Relaxed structures: FeCo2

One point defect at a time was put into FeCo2: Fe vacancy; Co vacancy (next to 4 Co and 4 Fe). The perfect cell has 24 atoms. Its lattice was held, and the atoms relaxed.

FeCo2 (P4/mmm), spin-polarized, relaxed in r2SCAN:
{"group": "P4/mmm", "cell": {"a": 2.823, "c": 8.479}, "sites": [["Co", "1a", 0, 0, 0], ["Co", "1d", 0.5, 0.5, 0.5], ["Co", "2h", 0.5, 0.5, 0.1664], ["Fe", "2g", 0, 0, 0.3319]]}

FeCo2 (P4/mmm), spin-polarized, relaxed in PBEsol:
{"group": "P4/mmm", "cell": {"a": 2.786, "c": 8.378}, "sites": [["Co", "1b", 0, 0, 0.5], ["Co", "1c", 0.5, 0.5, 0], ["Co", "2g", 0, 0, 0.1684], ["Fe", "2h", 0.5, 0.5, 0.3315]]}

A neutral Fe vacancy in FeCo2 (P4/mmm), 24-atom cell, spin-polarized, relaxed in r2SCAN:
{"group": "I4mm", "cell": {"a": 5.646, "c": 16.959}, "sites": [["Co", "2a", 0, 0, 0.0016], ["Co", "2a", 0, 0, 0.5033], ["Co", "4b", 0, 0.5, 0.0016], ["Co", "8c", 0.248, 0.248, 0.083], ["Co", "8c", 0.2484, 0.2484, 0.2492], ["Co", "8c", 0.2499, 0.2499, 0.9172], ["Fe", "2a", 0, 0, 0.3328], ["Fe", "2a", 0, 0, 0.6661], ["Fe", "2a", 0, 0, 0.8306], ["Fe", "4b", 0, 0.5, 0.167], ["Fe", "4b", 0, 0.5, 0.3326]]}

A neutral Fe vacancy in FeCo2 (P4/mmm), 24-atom cell, spin-polarized, relaxed in PBEsol:
{"group": "I4mm", "cell": {"a": 5.571, "c": 16.756}, "sites": [["Co", "2a", 0, 0, 0.5056], ["Co", "2a", 0, 0, 0.9995], ["Co", "4b", 0, 0.5, 0.0017], ["Co", "8c", 0.2416, 0.2416, 0.0859], ["Co", "8c", 0.2465, 0.2465, 0.2483], ["Co", "8c", 0.2494, 0.2494, 0.4159], ["Fe", "2a", 0, 0, 0.3333], ["Fe", "2a", 0, 0, 0.6643], ["Fe", "2a", 0, 0, 0.8298], ["Fe", "4b", 0, 0.5, 0.1665], ["Fe", "4b", 0, 0.5, 0.3326]]}

A neutral Co vacancy (next to 4 Co and 4 Fe) in FeCo2 (P4/mmm), 24-atom cell, spin-polarized, relaxed in r2SCAN:
{"group": "I4mm", "cell": {"a": 5.646, "c": 16.959}, "sites": [["Co", "2a", 0, 0, 0.1658], ["Co", "2a", 0, 0, 0.5005], ["Co", "2a", 0, 0, 0.6703], ["Co", "2a", 0, 0, 0.8319], ["Co", "2a", 0, 0, 0.9978], ["Co", "4b", 0, 0.5, 0.1685], ["Co", "4b", 0, 0.5, 0.332], ["Co", "4b", 0, 0.5, 0.4989], ["Co", "8c", 0.2401, 0.2401, 0.2534], ["Fe", "8c", 0.2445, 0.2445, 0.4126], ["Fe", "8c", 0.2499, 0.2499, 0.5842]]}

A neutral Co vacancy (next to 4 Co and 4 Fe) in FeCo2 (P4/mmm), 24-atom cell, spin-polarized, relaxed in PBEsol:
{"group": "I4mm", "cell": {"a": 5.571, "c": 16.756}, "sites": [["Co", "2a", 0, 0, 0.1601], ["Co", "2a", 0, 0, 0.4998], ["Co", "2a", 0, 0, 0.676], ["Co", "2a", 0, 0, 0.8292], ["Co", "2a", 0, 0, 0.9964], ["Co", "4b", 0, 0.5, 0.1688], ["Co", "4b", 0, 0.5, 0.3324], ["Co", "4b", 0, 0.5, 0.4987], ["Co", "8c", 0.227, 0.227, 0.2549], ["Fe", "8c", 0.244, 0.244, 0.4122], ["Fe", "8c", 0.2475, 0.2475, 0.5841]]}
